AuAlO2 (R-3m)

The starting structure is that of NiO (Fm-3m), with Ni replaced by equal parts of Au and Al in one ordered arrangement.

Method
PBE: plane-wave DFT, gave the structure
MACE-MPA-0: machine-learned potential, relaxed for itself

Computing times, on virtual CPUs of a shared Intel Xeon (Granite Rapids) server
Method | k-points | One run
PBE | 14×14×14 | 36 s on 1 CPU
r2SCAN | 14×14×14 | 46 s on 1 CPU
HSE06 | 8×8×8 | 70 s on 2 CPUs
MACE-MPA-0 | n/a | under 1 s on 1 CPU
One run is the wall time to compute the 4-atom cell from scratch, at fixed geometry with those k-points, plus any analysis of its bands, orbitals and charges, which differs between methods.

A machine-learned potential finds that this structure, once disturbed, distorts and gains at least 280 meV per atom. The density of states is a broadened average over interpolated bands, and can be 20% or more from the value at the Fermi level itself. The orbitals' densities at the program's own Fermi level add up to more than the PBE density of states. Two such values in three are over 10% too low, and some by half.

Structure
The crystal is trigonal (R-3m). Its primitive cell in extended XYZ format, in Å:
4
Lattice="1.4341 2.4839 0 -1.4341 2.4839 0 0 -1.6559 6.3494" pbc="T T T"
O 0 3.312 0.972
O 0 0 5.377
Al 0 0 0
Au 0 1.656 3.175

Stability
At 0 K, MACE-MPA-0 finds it unstable against strain.

Properties
Property | Method and value
Formation energy (eV/atom) | PBE gives −1.582
Volume per atom (Å³) | PBE gives 11.31, MACE-MPA-0 gives 11.32
Density of states at E_F (states/eV per atom) | PBE gives 0.06

It has no band gap in PBE, and the states at the Fermi level are mainly O p and Au d.